Relaxed structures: CdPbSeTe

Hydrostatic pressure was applied to CdPbSeTe. The atoms and the lattice relaxed at each pressure.

CdPbSeTe (P4/nmm), unstable to distortion according to a learned potential, relaxed in MS-B86bl (VASP):
{"group": "P4/nmm", "origin": 2, "cell": {"a": 4.469, "c": 11.867}, "sites": [["Cd", "2c", 0.25, 0.25, 0.8853], ["Pb", "2c", 0.25, 0.25, 0.3562], ["Se", "2c", 0.25, 0.25, 0.1102], ["Te", "2c", 0.25, 0.25, 0.6413]]}

CdPbSeTe (P4/nmm), unstable to distortion according to a learned potential, relaxed in WC (SIESTA):
{"group": "P4/nmm", "origin": 2, "cell": {"a": 4.389, "c": 11.797}, "sites": [["Cd", "2c", 0.25, 0.25, 0.8828], ["Pb", "2c", 0.25, 0.25, 0.3558], ["Se", "2c", 0.25, 0.25, 0.1085], ["Te", "2c", 0.25, 0.25, 0.6366]]}

CdPbSeTe (P4/nmm), at 1 GPa, relaxed in r2SCAN (VASP):
{"group": "P4/nmm", "origin": 2, "cell": {"a": 4.432, "c": 11.81}, "sites": [["Cd", "2c", 0.25, 0.25, 0.8864], ["Pb", "2c", 0.25, 0.25, 0.3571], ["Se", "2c", 0.25, 0.25, 0.1107], ["Te", "2c", 0.25, 0.25, 0.6416]]}

CdPbSeTe (P4/nmm), at 1 GPa, relaxed in PBEsol (VASP):
{"group": "P4/nmm", "origin": 2, "cell": {"a": 4.368, "c": 11.691}, "sites": [["Cd", "2c", 0.25, 0.25, 0.8853], ["Pb", "2c", 0.25, 0.25, 0.3592], ["Se", "2c", 0.25, 0.25, 0.1111], ["Te", "2c", 0.25, 0.25, 0.6392]]}

CdPbSeTe (P4/nmm), at 1 GPa, relaxed in MS-B86bl (VASP):
{"group": "P4/nmm", "origin": 2, "cell": {"a": 4.427, "c": 11.802}, "sites": [["Cd", "2c", 0.25, 0.25, 0.8849], ["Pb", "2c", 0.25, 0.25, 0.3577], ["Se", "2c", 0.25, 0.25, 0.1107], ["Te", "2c", 0.25, 0.25, 0.64]]}

CdPbSeTe (P4/nmm), at 2 GPa, relaxed in r2SCAN (VASP):
{"group": "P4/nmm", "origin": 2, "cell": {"a": 4.4, "c": 11.752}, "sites": [["Cd", "2c", 0.25, 0.25, 0.8861], ["Pb", "2c", 0.25, 0.25, 0.3582], ["Se", "2c", 0.25, 0.25, 0.111], ["Te", "2c", 0.25, 0.25, 0.6408]]}

CdPbSeTe (P4/nmm), at 2 GPa, relaxed in PBEsol (VASP):
{"group": "P4/nmm", "origin": 2, "cell": {"a": 4.339, "c": 11.636}, "sites": [["Cd", "2c", 0.25, 0.25, 0.8849], ["Pb", "2c", 0.25, 0.25, 0.3597], ["Se", "2c", 0.25, 0.25, 0.1113], ["Te", "2c", 0.25, 0.25, 0.6385]]}

CdPbSeTe (P4/nmm), at 2 GPa, relaxed in MS-B86bl (VASP):
{"group": "P4/nmm", "origin": 2, "cell": {"a": 4.391, "c": 11.742}, "sites": [["Cd", "2c", 0.25, 0.25, 0.8847], ["Pb", "2c", 0.25, 0.25, 0.359], ["Se", "2c", 0.25, 0.25, 0.1111], ["Te", "2c", 0.25, 0.25, 0.6391]]}

CdPbSeTe (P4/nmm), at 3 GPa, relaxed in r2SCAN (VASP):
{"group": "P4/nmm", "origin": 2, "cell": {"a": 4.371, "c": 11.698}, "sites": [["Cd", "2c", 0.25, 0.25, 0.8858], ["Pb", "2c", 0.25, 0.25, 0.359], ["Se", "2c", 0.25, 0.25, 0.1113], ["Te", "2c", 0.25, 0.25, 0.64]]}

CdPbSeTe (P4/nmm), at 3 GPa, relaxed in PBEsol (VASP):
{"group": "P4/nmm", "origin": 2, "cell": {"a": 4.312, "c": 11.586}, "sites": [["Cd", "2c", 0.25, 0.25, 0.8845], ["Pb", "2c", 0.25, 0.25, 0.3601], ["Se", "2c", 0.25, 0.25, 0.1114], ["Te", "2c", 0.25, 0.25, 0.6378]]}

CdPbSeTe (P4/nmm), at 3 GPa, relaxed in MS-B86bl (VASP):
{"group": "P4/nmm", "origin": 2, "cell": {"a": 4.36, "c": 11.687}, "sites": [["Cd", "2c", 0.25, 0.25, 0.8847], ["Pb", "2c", 0.25, 0.25, 0.3602], ["Se", "2c", 0.25, 0.25, 0.1116], ["Te", "2c", 0.25, 0.25, 0.6385]]}

CdPbSeTe (P4/nmm), at 4 GPa, relaxed in r2SCAN (VASP):
{"group": "P4/nmm", "origin": 2, "cell": {"a": 4.345, "c": 11.649}, "sites": [["Cd", "2c", 0.25, 0.25, 0.8855], ["Pb", "2c", 0.25, 0.25, 0.3596], ["Se", "2c", 0.25, 0.25, 0.1115], ["Te", "2c", 0.25, 0.25, 0.6393]]}

CdPbSeTe (P4/nmm), at 4 GPa, relaxed in PBEsol (VASP):
{"group": "P4/nmm", "origin": 2, "cell": {"a": 4.289, "c": 11.539}, "sites": [["Cd", "2c", 0.25, 0.25, 0.8842], ["Pb", "2c", 0.25, 0.25, 0.3604], ["Se", "2c", 0.25, 0.25, 0.1115], ["Te", "2c", 0.25, 0.25, 0.6373]]}

CdPbSeTe (P4/nmm), at 4 GPa, relaxed in MS-B86bl (VASP):
{"group": "P4/nmm", "origin": 2, "cell": {"a": 4.332, "c": 11.637}, "sites": [["Cd", "2c", 0.25, 0.25, 0.8853], ["Pb", "2c", 0.25, 0.25, 0.3612], ["Se", "2c", 0.25, 0.25, 0.1122], ["Te", "2c", 0.25, 0.25, 0.6385]]}

CdPbSeTe (P4/nmm), at 4 GPa, relaxed in WC (SIESTA):
{"group": "P4/nmm", "origin": 2, "cell": {"a": 4.286, "c": 11.596}, "sites": [["Cd", "2c", 0.25, 0.25, 0.8808], ["Pb", "2c", 0.25, 0.25, 0.3562], ["Se", "2c", 0.25, 0.25, 0.1084], ["Te", "2c", 0.25, 0.25, 0.6334]]}
